Relaxed structures: GaAs

In GaAs, every As atom was replaced by N, P or Sb. Each began in the structure of GaAs, and the atoms and the lattice relaxed within its symmetry.

GaAs (F-43m), relaxed in RPBE+SOC (VASP):
{"group": "F-43m", "cell": {"a": 5.81}, "sites": [["As", "4c", 0.25, 0.25, 0.25], ["Ga", "4a", 0, 0, 0]]}

GaN (F-43m), relaxed in RPBE+SOC (VASP):
{"group": "F-43m", "cell": {"a": 4.582}, "sites": [["Ga", "4a", 0, 0, 0], ["N", "4c", 0.25, 0.25, 0.25]]}

GaP (F-43m), relaxed in RPBE+SOC (VASP):
{"group": "F-43m", "cell": {"a": 5.553}, "sites": [["Ga", "4a", 0, 0, 0], ["P", "4c", 0.25, 0.25, 0.25]]}

GaSb (F-43m), relaxed in RPBE+SOC (VASP):
{"group": "F-43m", "cell": {"a": 6.29}, "sites": [["Ga", "4a", 0, 0, 0], ["Sb", "4c", 0.25, 0.25, 0.25]]}

GaP (F-43m), held on the lattice of GaAs, relaxed in RPBE+SOC (VASP):
{"group": "F-43m", "cell": {"a": 5.809}, "sites": [["Ga", "4a", 0, 0, 0], ["P", "4c", 0.25, 0.25, 0.25]]}

GaP (F-43m), held on the lattice of GaAs, relaxed in LAK (VASP):
{"group": "F-43m", "cell": {"a": 5.76}, "sites": [["Ga", "4a", 0, 0, 0], ["P", "4c", 0.25, 0.25, 0.25]]}
